Relaxed structures: ZrVTe8

In ZrVTe8, a fraction x of the Te atoms was replaced by S. Every composition used one cell of 10 atoms with 8 of these sites, and the atoms and the lattice relaxed.

ZrVTe8 (P422), spin-polarized, relaxed in PBEsol (GPAW):
{"group": "P422", "cell": {"a": 6.415, "c": 6.881}, "sites": [["Te", "8p", 0.1456, 0.3271, 0.2644], ["V", "1b", 0, 0, 0.5], ["Zr", "1a", 0, 0, 0]]}
